Crystal record: ZrHfSiN (R3m)

ZrHfSiN was derived from TiHfSiN (R3m; itself made from HfZrCN by substitution) by replacing Ti by Zr.

Structure relaxed by PBEsol in the program VASP. Relaxed separately: the machine-learned potential PET-MAD-S 1.6.

Computing times, on virtual CPUs of a shared server
Method | k-points | One run
PBEsol (VASP) | 14×14×14 | 2.6 min on 2 CPUs
PET-MAD-S 1.6 | n/a | under 1 s on 1 CPU
One run is the wall time to compute the 4-atom cell from scratch, at fixed geometry with those k-points, plus any analysis of its bands, orbitals and charges, which differs between methods.

A machine-learned potential finds that this structure, once disturbed, distorts and gains at least 37 meV per atom. The density of states is a broadened average over interpolated bands, and can be 20% or more from the value at the Fermi level itself. The Fermi velocity is from interpolated bands, which at times puts it 10 to 20% too low.

The crystal is trigonal (R3m). Its primitive cell in JSON:
{"lattice_angstrom": [[-3.2196, 0.0, 0.0], [1.6098, -2.7882, 0.0], [1.6098, 0.9294, 6.6771]], "species": ["N", "Si", "Zr", "Hf"], "fractional": [[0.4948, 0.7474, 0.2422], [0.503, 0.2515, 0.7545], [0.9584, 0.4792, 0.4376], [0.0438, 0.0219, 0.0657]]}

At 0 K, PET-MAD-S 1.6 finds it unstable, with imaginary vibration in a supercell of 16 atoms (down to 129i cm⁻¹).

Formation energy (eV/atom): PBEsol gives −1.196, PET-MAD-S 1.6 gives −1.180
Volume per atom (Å³): PBEsol gives 14.98, PET-MAD-S 1.6 gives 15.30
Bulk modulus (GPa): PET-MAD-S 1.6 gives 163
Density of states at E_F (states/eV per atom): PBEsol gives 0.45
Mean Fermi velocity (10⁵ m/s): PBEsol gives 5.8

It has no band gap in PBEsol, and the states at the Fermi level are mainly Zr d and Hf d.